Relaxed structures: Sr2Ir2GaGe

In Sr2Ir2GaGe, every Ir atom was replaced by Co, Ni or Pt. Each began in the structure of Sr2Ir2GaGe, and the atoms and the lattice relaxed within its symmetry.

Sr2Ir2GaGe (P4mm), relaxed in PBEsol (our DFT code):
{"group": "P4mm", "cell": {"a": 4.261, "c": 7.491}, "sites": [["Ga", "1a", 0, 0, 0.5036], ["Ge", "1b", 0.5, 0.5, 0.8541], ["Ir", "2c", 0, 0.5, 0.6841], ["Sr", "1a", 0, 0, 0.9971], ["Sr", "1b", 0.5, 0.5, 0.364]]}

Sr2Ir2GaGe (P4mm), relaxed in optB86b-vdW (VASP):
{"group": "P4mm", "cell": {"a": 4.305, "c": 7.421}, "sites": [["Ga", "1a", 0, 0, 0.4999], ["Ge", "1b", 0.5, 0.5, 0.8592], ["Ir", "2c", 0, 0.5, 0.6834], ["Sr", "1a", 0, 0, 0.9993], ["Sr", "1b", 0.5, 0.5, 0.3618]]}

Sr2Ir2GaGe (P4mm), relaxed in r2SCAN-L (VASP):
{"group": "P4mm", "cell": {"a": 4.323, "c": 7.495}, "sites": [["Ga", "1a", 0, 0, 0.5034], ["Ge", "1b", 0.5, 0.5, 0.8556], ["Ir", "2c", 0, 0.5, 0.6839], ["Sr", "1a", 0, 0, 0.9959], ["Sr", "1b", 0.5, 0.5, 0.3645]]}

Sr2Ir2GaGe (P4mm), relaxed in optB88-vdW (CP2K):
{"group": "P4mm", "cell": {"a": 4.347, "c": 7.487}, "sites": [["Ga", "1a", 0, 0, 0.5016], ["Ge", "1b", 0.5, 0.5, 0.8576], ["Ir", "2c", 0, 0.5, 0.6836], ["Sr", "1a", 0, 0, 0.9967], ["Sr", "1b", 0.5, 0.5, 0.3639]]}

Sr2Co2GaGe (P4mm), relaxed in optB86b-vdW (VASP):
{"group": "P4mm", "cell": {"a": 4.15, "c": 7.59}, "sites": [["Co", "2c", 0, 0.5, 0.6834], ["Ga", "1a", 0, 0, 0.5232], ["Ge", "1b", 0.5, 0.5, 0.836], ["Sr", "1a", 0, 0, 0.9933], ["Sr", "1b", 0.5, 0.5, 0.3677]]}

Sr2Co2GaGe (P4mm), relaxed in r2SCAN (VASP) (doubtful: it relaxed to a cell whose proportions differ from the given one's by over 8%):
{"group": "P4mm", "cell": {"a": 4.074, "c": 8.727}, "sites": [["Co", "2c", 0, 0.5, 0.6838], ["Ga", "1a", 0, 0, 0.5493], ["Ge", "1b", 0.5, 0.5, 0.8105], ["Sr", "1a", 0, 0, 0.9741], ["Sr", "1b", 0.5, 0.5, 0.3857]]}

Sr2Co2GaGe (P4mm), relaxed in r2SCAN-L (VASP) (doubtful: it relaxed to a cell whose proportions differ from the given one's by over 8%):
{"group": "P4mm", "cell": {"a": 4.086, "c": 8.535}, "sites": [["Co", "2c", 0, 0.5, 0.6836], ["Ga", "1a", 0, 0, 0.5431], ["Ge", "1b", 0.5, 0.5, 0.8165], ["Sr", "1a", 0, 0, 0.9783], ["Sr", "1b", 0.5, 0.5, 0.382]]}

Sr2Co2GaGe (P4mm), relaxed in HSE06 (our DFT code) (doubtful: a missing or small moment may come from starting with too little spin, or none):
{"group": "P4mm", "cell": {"a": 4.123, "c": 8.523}, "sites": [["Co", "2c", 0, 0.5, 0.6846], ["Ga", "1a", 0, 0, 0.5528], ["Ge", "1b", 0.5, 0.5, 0.8055], ["Sr", "1a", 0, 0, 0.9717], ["Sr", "1b", 0.5, 0.5, 0.3879]]}

Sr2Ni2GaGe (P4mm), relaxed in optB86b-vdW (VASP):
{"group": "P4mm", "cell": {"a": 4.306, "c": 7.126}, "sites": [["Ga", "1a", 0, 0, 0.52], ["Ge", "1b", 0.5, 0.5, 0.8407], ["Ni", "2c", 0, 0.5, 0.6832], ["Sr", "1a", 0, 0, 0.9971], ["Sr", "1b", 0.5, 0.5, 0.3628]]}

Sr2Ni2GaGe (P4mm), relaxed in r2SCAN (VASP):
{"group": "P4mm", "cell": {"a": 4.294, "c": 7.332}, "sites": [["Ga", "1a", 0, 0, 0.528], ["Ge", "1b", 0.5, 0.5, 0.8309], ["Ni", "2c", 0, 0.5, 0.6842], ["Sr", "1a", 0, 0, 0.9911], ["Sr", "1b", 0.5, 0.5, 0.3688]]}

Sr2Ni2GaGe (P4mm), relaxed in r2SCAN-L (VASP):
{"group": "P4mm", "cell": {"a": 4.31, "c": 7.251}, "sites": [["Ga", "1a", 0, 0, 0.5236], ["Ge", "1b", 0.5, 0.5, 0.8355], ["Ni", "2c", 0, 0.5, 0.6837], ["Sr", "1a", 0, 0, 0.9929], ["Sr", "1b", 0.5, 0.5, 0.3676]]}

Sr2Ni2GaGe (P4mm), relaxed in HSE06 (our DFT code):
{"group": "P4mm", "cell": {"a": 4.303, "c": 7.424}, "sites": [["Ga", "1a", 0, 0, 0.5331], ["Ge", "1b", 0.5, 0.5, 0.8246], ["Ni", "2c", 0, 0.5, 0.6852], ["Sr", "1a", 0, 0, 0.9904], ["Sr", "1b", 0.5, 0.5, 0.3685]]}

Sr2Pt2GaGe (P4mm), unstable to distortion according to a learned potential, relaxed in optB86b-vdW (VASP):
{"group": "P4mm", "cell": {"a": 4.489, "c": 7.09}, "sites": [["Ga", "1a", 0, 0, 0.4959], ["Ge", "1b", 0.5, 0.5, 0.8655], ["Pt", "2c", 0, 0.5, 0.6829], ["Sr", "1a", 0, 0, 0.0004], ["Sr", "1b", 0.5, 0.5, 0.3594]]}

Sr2Pt2GaGe (P4mm), unstable to distortion according to a learned potential, relaxed in r2SCAN (VASP):
{"group": "P4mm", "cell": {"a": 4.486, "c": 7.179}, "sites": [["Ga", "1a", 0, 0, 0.5017], ["Ge", "1b", 0.5, 0.5, 0.8581], ["Pt", "2c", 0, 0.5, 0.6839], ["Sr", "1a", 0, 0, 0.9982], ["Sr", "1b", 0.5, 0.5, 0.3615]]}

Sr2Pt2GaGe (P4mm), unstable to distortion according to a learned potential, relaxed in r2SCAN-L (VASP):
{"group": "P4mm", "cell": {"a": 4.518, "c": 7.113}, "sites": [["Ga", "1a", 0, 0, 0.4973], ["Ge", "1b", 0.5, 0.5, 0.8628], ["Pt", "2c", 0, 0.5, 0.6836], ["Sr", "1a", 0, 0, 0.9984], ["Sr", "1b", 0.5, 0.5, 0.3615]]}

Sr2Pt2GaGe (P4mm), unstable to distortion according to a learned potential, relaxed in HSE06 (our DFT code):
{"group": "P4mm", "cell": {"a": 4.526, "c": 7.162}, "sites": [["Ga", "1a", 0, 0, 0.5083], ["Ge", "1b", 0.5, 0.5, 0.8513], ["Pt", "2c", 0, 0.5, 0.6843], ["Sr", "1a", 0, 0, 0.9976], ["Sr", "1b", 0.5, 0.5, 0.3612]]}

Sr2Pt2GaGe (P4mm), unstable to distortion according to a learned potential, relaxed in optB88-vdW (CP2K):
{"group": "P4mm", "cell": {"a": 4.569, "c": 7.089}, "sites": [["Ga", "1a", 0, 0, 0.4961], ["Ge", "1b", 0.5, 0.5, 0.8656], ["Pt", "2c", 0, 0.5, 0.683], ["Sr", "1a", 0, 0, 0.9971], ["Sr", "1b", 0.5, 0.5, 0.3622]]}

Sr2Co2GaGe (P4mm), held on the lattice of Sr2Ir2GaGe, spin-polarized, relaxed in PBEsol (our DFT code):
{"group": "P4mm", "cell": {"a": 4.261, "c": 7.491}, "sites": [["Co", "2c", 0, 0.5, 0.6839], ["Ga", "1a", 0, 0, 0.5344], ["Ge", "1b", 0.5, 0.5, 0.8243], ["Sr", "1a", 0, 0, 0.9833], ["Sr", "1b", 0.5, 0.5, 0.3773]]}

Sr2Co2GaGe (P4mm), held on the lattice of Sr2Ir2GaGe, spin-polarized, relaxed in optB86b-vdW (VASP):
{"group": "P4mm", "cell": {"a": 4.305, "c": 7.42}, "sites": [["Co", "2c", 0, 0.5, 0.6832], ["Ga", "1a", 0, 0, 0.5303], ["Ge", "1b", 0.5, 0.5, 0.8296], ["Sr", "1a", 0, 0, 0.9865], ["Sr", "1b", 0.5, 0.5, 0.3742]]}

Sr2Co2GaGe (P4mm), held on the lattice of Sr2Ir2GaGe, spin-polarized, relaxed in r2SCAN (VASP):
{"group": "P4mm", "cell": {"a": 4.302, "c": 7.58}, "sites": [["Co", "2c", 0, 0.5, 0.684], ["Ga", "1a", 0, 0, 0.5411], ["Ge", "1b", 0.5, 0.5, 0.8171], ["Sr", "1a", 0, 0, 0.9792], ["Sr", "1b", 0.5, 0.5, 0.3817]]}

Sr2Co2GaGe (P4mm), held on the lattice of Sr2Ir2GaGe, spin-polarized, relaxed in HSE06 (our DFT code) (doubtful):
{"group": "P4mm", "cell": {"a": 4.292, "c": 7.652}, "sites": [["Co", "2c", 0, 0.5, 0.6846], ["Ga", "1a", 0, 0, 0.525], ["Ge", "1b", 0.5, 0.5, 0.8318], ["Sr", "1a", 0, 0, 0.9911], ["Sr", "1b", 0.5, 0.5, 0.37]]}
